Ge2BiInTe5 (R3m)

Ge2BiInTe5 was built from Ge2BiSbTe5 (R3m; itself made from Ge2Bi2Te5 by substitution) by replacing Sb by In.

We optimised the atoms and lattice with plane-wave rev-vdW-DF2 in VASP, keeping the symmetry.

Computing times, on virtual CPUs of a shared server
Method | k-points | One run
rev-vdW-DF2 (VASP) | 8×8×8 | 3.3 min on 12 CPUs
One run is the wall time to compute the 9-atom cell from scratch, at fixed geometry with those k-points, plus any analysis of its bands, orbitals and charges, which differs between methods.

The density of states is a broadened average over interpolated bands, and can be 20% or more from the value at the Fermi level itself.

The crystal is trigonal (R3m). Its primitive cell in fractional coordinates:
a, b, c = 4.258, 4.258, 17.764 Å; α, β, γ = 96.88°, 96.88°, 60°
Ge 0.91 0.91 0.7301
Ge 0.5078 0.5078 0.5235
In 0.6885 0.6885 0.0655
Te 0.3938 0.3938 0.1815
Te 0.2021 0.2021 0.6064
Te 0.8017 0.8017 0.4052
Te 0.9929 0.9929 0.9788
Te 0.6036 0.6036 0.8107
Bi 0.0994 0.0994 0.2983

Property | rev-vdW-DF2
Formation energy (eV/atom) | −0.157
Volume per atom (Å³) | 30.70
Density of states at E_F (states/eV per atom) | 0.26

It has no band gap in rev-vdW-DF2.